Relaxed structures: TiNb4

In TiNb4, every Ti atom was replaced by Al, V, Zr or Hf. Each began in the structure of TiNb4, and the atoms and the lattice relaxed within its symmetry.

TiNb4 (C2/m), relaxed in optB88-vdW (VASP):
{"group": "C2/m", "cell": {"a": 13.75, "b": 4.599, "c": 2.84, "beta": 98.87}, "sites": [["Nb", "4i", 0.0982, 0.5, 0.4253], ["Nb", "4i", 0.199, 0, 0.7934], ["Ti", "2a", 0, 0, 0]]}

TiNb4 (C2/m), relaxed in HSE06 (our DFT code):
{"group": "C2/m", "cell": {"a": 13.897, "b": 4.592, "c": 2.805, "beta": 98.88}, "sites": [["Nb", "4i", 0.0974, 0.5, 0.4393], ["Nb", "4i", 0.1992, 0, 0.7891], ["Ti", "2a", 0, 0, 0]]}

TiNb4 (C2/m), relaxed in HSEsol (our DFT code):
{"group": "C2/m", "cell": {"a": 13.786, "b": 4.557, "c": 2.785, "beta": 98.95}, "sites": [["Nb", "4i", 0.0974, 0.5, 0.4382], ["Nb", "4i", 0.1991, 0, 0.7886], ["Ti", "2a", 0, 0, 0]]}

AlNb4 (C2/m), relaxed in PBEsol (our DFT code):
{"group": "C2/m", "cell": {"a": 13.592, "b": 4.603, "c": 2.769, "beta": 96.94}, "sites": [["Al", "2a", 0, 0, 0], ["Nb", "4i", 0.0995, 0.5, 0.4223], ["Nb", "4i", 0.2021, 0, 0.8127]]}

AlNb4 (C2/m), relaxed in SG4 (VASP):
{"group": "C2/m", "cell": {"a": 13.579, "b": 4.607, "c": 2.771, "beta": 97.01}, "sites": [["Al", "2a", 0, 0, 0], ["Nb", "4i", 0.0995, 0.5, 0.4201], ["Nb", "4i", 0.2021, 0, 0.8125]]}

AlNb4 (C2/m), relaxed in r2SCAN+SOC (our DFT code):
{"group": "C2/m", "cell": {"a": 13.727, "b": 4.649, "c": 2.785, "beta": 97.15}, "sites": [["Al", "2a", 0, 0, 0], ["Nb", "4i", 0.099, 0.5, 0.4191], ["Nb", "4i", 0.2018, 0, 0.8129]]}

AlNb4 (C2/m), relaxed in HSE06 (our DFT code):
{"group": "C2/m", "cell": {"a": 13.756, "b": 4.615, "c": 2.773, "beta": 96.93}, "sites": [["Al", "2a", 0, 0, 0], ["Nb", "4i", 0.0988, 0.5, 0.4218], ["Nb", "4i", 0.2024, 0, 0.8195]]}

AlNb4 (C2/m), relaxed in HSEsol (our DFT code):
{"group": "C2/m", "cell": {"a": 13.692, "b": 4.577, "c": 2.751, "beta": 96.89}, "sites": [["Al", "2a", 0, 0, 0], ["Nb", "4i", 0.0988, 0.5, 0.4237], ["Nb", "4i", 0.2023, 0, 0.8201]]}

VNb4 (C2/m), relaxed in PBEsol (our DFT code):
{"group": "C2/m", "cell": {"a": 13.219, "b": 4.546, "c": 2.798, "beta": 97.93}, "sites": [["Nb", "4i", 0.0968, 0.5, 0.3994], ["Nb", "4i", 0.1964, 0, 0.7952], ["V", "2a", 0, 0, 0]]}

VNb4 (C2/m), relaxed in SG4 (VASP):
{"group": "C2/m", "cell": {"a": 13.24, "b": 4.546, "c": 2.799, "beta": 97.95}, "sites": [["Nb", "4i", 0.0968, 0.5, 0.3985], ["Nb", "4i", 0.1966, 0, 0.7956], ["V", "2a", 0, 0, 0]]}

VNb4 (C2/m), relaxed in r2SCAN+SOC (our DFT code):
{"group": "C2/m", "cell": {"a": 13.361, "b": 4.578, "c": 2.825, "beta": 97.96}, "sites": [["Nb", "4i", 0.0964, 0.5, 0.3988], ["Nb", "4i", 0.1963, 0, 0.7947], ["V", "2a", 0, 0, 0]]}

VNb4 (C2/m), relaxed in HSE06 (our DFT code) (doubtful: it relaxed to a cell whose proportions differ from the given one's by over 8%):
{"group": "C2/m", "cell": {"a": 12.619, "b": 4.637, "c": 2.926, "beta": 97.42}, "sites": [["Nb", "4i", 0.0974, 0.5, 0.3867], ["Nb", "4i", 0.1943, 0, 0.7933], ["V", "2a", 0, 0, 0]]}

VNb4 (C2/m), relaxed in HSEsol (our DFT code) (doubtful: it relaxed to a cell whose proportions differ from the given one's by over 8%):
{"group": "C2/m", "cell": {"a": 12.616, "b": 4.541, "c": 2.922, "beta": 98.15}, "sites": [["Nb", "4i", 0.0973, 0.5, 0.3904], ["Nb", "4i", 0.1944, 0, 0.7947], ["V", "2a", 0, 0, 0]]}

ZrNb4 (C2/m), relaxed in PBEsol (our DFT code):
{"group": "C2/m", "cell": {"a": 13.789, "b": 4.605, "c": 2.907, "beta": 97.81}, "sites": [["Nb", "4i", 0.104, 0.5, 0.432], ["Nb", "4i", 0.2029, 0, 0.7985], ["Zr", "2a", 0, 0, 0]]}

ZrNb4 (C2/m), relaxed in SG4 (VASP):
{"group": "C2/m", "cell": {"a": 13.786, "b": 4.618, "c": 2.905, "beta": 97.64}, "sites": [["Nb", "4i", 0.1042, 0.5, 0.4329], ["Nb", "4i", 0.2031, 0, 0.799], ["Zr", "2a", 0, 0, 0]]}

ZrNb4 (C2/m), relaxed in HSE06 (our DFT code):
{"group": "C2/m", "cell": {"a": 14.037, "b": 4.6, "c": 2.943, "beta": 98.75}, "sites": [["Nb", "4i", 0.1029, 0.5, 0.4496], ["Nb", "4i", 0.2031, 0, 0.7962], ["Zr", "2a", 0, 0, 0]]}

ZrNb4 (C2/m), relaxed in HSEsol (our DFT code):
{"group": "C2/m", "cell": {"a": 13.913, "b": 4.567, "c": 2.921, "beta": 98.84}, "sites": [["Nb", "4i", 0.1028, 0.5, 0.446], ["Nb", "4i", 0.2029, 0, 0.7955], ["Zr", "2a", 0, 0, 0]]}

HfNb4 (C2/m), relaxed in optB88-vdW (VASP):
{"group": "C2/m", "cell": {"a": 13.93, "b": 4.632, "c": 2.928, "beta": 98.24}, "sites": [["Hf", "2a", 0, 0, 0], ["Nb", "4i", 0.1023, 0.5, 0.4448], ["Nb", "4i", 0.2019, 0, 0.795]]}

HfNb4 (C2/m), relaxed in SG4 (VASP):
{"group": "C2/m", "cell": {"a": 13.772, "b": 4.611, "c": 2.898, "beta": 98.0}, "sites": [["Hf", "2a", 0, 0, 0], ["Nb", "4i", 0.1026, 0.5, 0.4421], ["Nb", "4i", 0.2023, 0, 0.7961]]}

HfNb4 (C2/m), relaxed in HSEsol (our DFT code):
{"group": "C2/m", "cell": {"a": 13.949, "b": 4.583, "c": 2.896, "beta": 98.95}, "sites": [["Hf", "2a", 0, 0, 0], ["Nb", "4i", 0.1014, 0.5, 0.456], ["Nb", "4i", 0.2019, 0, 0.7936]]}

ZrNb4 (C2/m), held on the lattice of TiNb4, relaxed in r2SCAN (our DFT code):
{"group": "C2/m", "cell": {"a": 13.824, "b": 4.609, "c": 2.829, "beta": 98.87}, "sites": [["Nb", "4i", 0.1028, 0.5, 0.4312], ["Nb", "4i", 0.2025, 0, 0.7981], ["Zr", "2a", 0, 0, 0]]}

ZrNb4 (C2/m), held on the lattice of TiNb4, relaxed in PBEsol (our DFT code):
{"group": "C2/m", "cell": {"a": 13.597, "b": 4.572, "c": 2.813, "beta": 98.69}, "sites": [["Nb", "4i", 0.1027, 0.5, 0.424], ["Nb", "4i", 0.2026, 0, 0.7981], ["Zr", "2a", 0, 0, 0]]}

ZrNb4 (C2/m), held on the lattice of TiNb4, relaxed in SG4 (VASP):
{"group": "C2/m", "cell": {"a": 13.601, "b": 4.58, "c": 2.811, "beta": 98.61}, "sites": [["Nb", "4i", 0.1027, 0.5, 0.4248], ["Nb", "4i", 0.2027, 0, 0.7986], ["Zr", "2a", 0, 0, 0]]}

ZrNb4 (C2/m), held on the lattice of TiNb4, relaxed in r2SCAN+SOC (our DFT code):
{"group": "C2/m", "cell": {"a": 13.82, "b": 4.611, "c": 2.83, "beta": 98.84}, "sites": [["Nb", "4i", 0.1028, 0.5, 0.4312], ["Nb", "4i", 0.2026, 0, 0.7981], ["Zr", "2a", 0, 0, 0]]}

ZrNb4 (C2/m), held on the lattice of TiNb4, relaxed in HSE06 (our DFT code):
{"group": "C2/m", "cell": {"a": 13.898, "b": 4.592, "c": 2.804, "beta": 98.85}, "sites": [["Nb", "4i", 0.1026, 0.5, 0.4416], ["Nb", "4i", 0.2024, 0, 0.7944], ["Zr", "2a", 0, 0, 0]]}

ZrNb4 (C2/m), held on the lattice of TiNb4, relaxed in HSEsol (our DFT code):
{"group": "C2/m", "cell": {"a": 13.789, "b": 4.556, "c": 2.785, "beta": 98.88}, "sites": [["Nb", "4i", 0.1024, 0.5, 0.4375], ["Nb", "4i", 0.2024, 0, 0.7949], ["Zr", "2a", 0, 0, 0]]}
